Crystal record: CsRbCaMgSb2 (Pmm2)

This crystal was built from Rb2CaMgSb2 (P-4m2) by making a 1 + 1 superlattice of Rb and Cs (100) planes.

VASP relaxed the cell in r2SCAN, with PBE PAW potentials (Mg, Ca_sv, Rb_sv, Sb, Cs_sv), a 450 eV cutoff, Gaussian smearing of 0.02 eV. A copy was also relaxed with the hybrid HSE06 (VASP), PBEsol (VASP) and the machine-learned potential PET-OMat-S.

Computing times, on virtual CPUs of a shared Intel Xeon server
Method | k-points | One run
r2SCAN (VASP) | 6×6×3 | not given
r2SCAN (GPAW) | 6×6×3 | 5.9 min on 6 CPUs
PBEsol (VASP) | 6×6×3 | not given
revTPSS (VASP) | 6×6×3 | not given
TASK (GPAW) | 6×6×3 | 7.1 min on 4 CPUs
DD-r2SCANH (VASP) | 3×3×2 | not given
HSE06 (VASP) | 3×3×2 | not given
PET-OMat-S | n/a | under 1 s on 1 CPU
One run is the wall time to compute the 6-atom cell from scratch, at fixed geometry with those k-points, plus any analysis of its bands, orbitals and charges, which differs between methods. One run of DD-r2SCANH (VASP) leaves out the run for its permittivity. Semilocal runs correct the energies, forces and stresses of HSE06 (VASP) for a coarse k-mesh, and a single run's time leaves them out.

Spin-orbit coupling is left out of the properties listed below, though the crystal holds Sb. The HSE06 k-mesh is coarse, which can put its gap about 0.05 eV off.

Property | r2SCAN | HSE06 | PBEsol | PET-OMat-S
Band gap (eV) | 1.58 | 1.73 | 1.19 | n/a
Formation energy (eV/atom) | −0.860 | −0.785 | −0.704 | −0.691
Volume per atom (Å³) | 39.00 | 38.95 | 37.49 | 39.45
Bulk modulus (GPa) | 20 | n/a | 20 | 18
Harmonic-mean electron mass (m_e) | 0.196 | 0.180 | 0.167 | n/a
Harmonic-mean hole mass (m_e) | n/a | 0.76 | 0.79 | n/a
Shear modulus (GPa) | 11 | n/a | 11 | 11
Debye temperature from elasticity (K) | 164 | n/a | 166 | 169

In r2SCAN the gap is indirect; the valence edge is mainly Sb p; the conduction edge is mainly Sb s and Mg s. TASK in the program GPAW disagrees on the band gap, giving 2.90 eV.

At 0 K, PBEsol finds no imaginary vibration at the zone centre.

The crystal is orthorhombic (Pmm2). Its primitive cell in extended XYZ format, in Å:
6
Lattice="-5.1548 0 0 0 0 -5.161 0 -8.7952 0" pbc="T T T"
Mg -2.577 -8.781 -2.58
Ca 0 -8.777 0
Cs -2.577 -3.179 0
Rb 0 -5.689 -2.58
Sb -2.577 -7.11 0
Sb 0 -1.645 -2.58